Trigonal LiBiTe2 from first principles

LiBiTe2 was derived from LiInTe2 (R3m; itself made from ZnTe by substitution) by replacing In by Bi.

PBEsol: plane-wave DFT (GPAW), gave the structure
LAK: meta-GGA DFT (VASP), at the PBEsol geometry

Computing times, on virtual CPUs of a shared server
Method | k-points | One run
PBEsol (GPAW) | 10×10×10 | 2.5 min on 4 CPUs
LAK (VASP) | 10×10×10 | not given
One run is the wall time to compute the 4-atom cell from scratch, at fixed geometry with those k-points, plus any analysis of its bands, orbitals and charges, which differs between methods.

The cell's proportions changed by 26% as it relaxed. A machine-learned potential finds that this structure, once disturbed, distorts and gains at least 62 meV per atom. Spin-orbit coupling is left out of the properties listed below, though the crystal holds Bi and Te.

Property | PBEsol | LAK
Band gap (eV) | 0.60 | 0.76
Formation energy (eV/atom) | −0.321 | n/a
Volume per atom (Å³) | 36.27 | n/a

In PBEsol the gap is indirect; the valence edge is mainly Te p. Local-orbital PBE in the program CP2K disagrees on the volume per atom, giving 38.98 Å³. The machine-learned potential SevenNet-0 has no result, as it relaxes the crystal to another structure.

Trigonal, R3m (No. 160, hexagonal axes), with a = 5.088 Å, c = 19.416 Å
Li 3a (0, 0, 0.2660)
Bi 3a (0, 0, 0.7542)
Te 3a (0, 0, 0.1210), 3a (0, 0, 0.6088)

Li has 4 Te at 2.82 to 2.94 Å; Bi has 4 Te at 2.82 to 3.01 Å.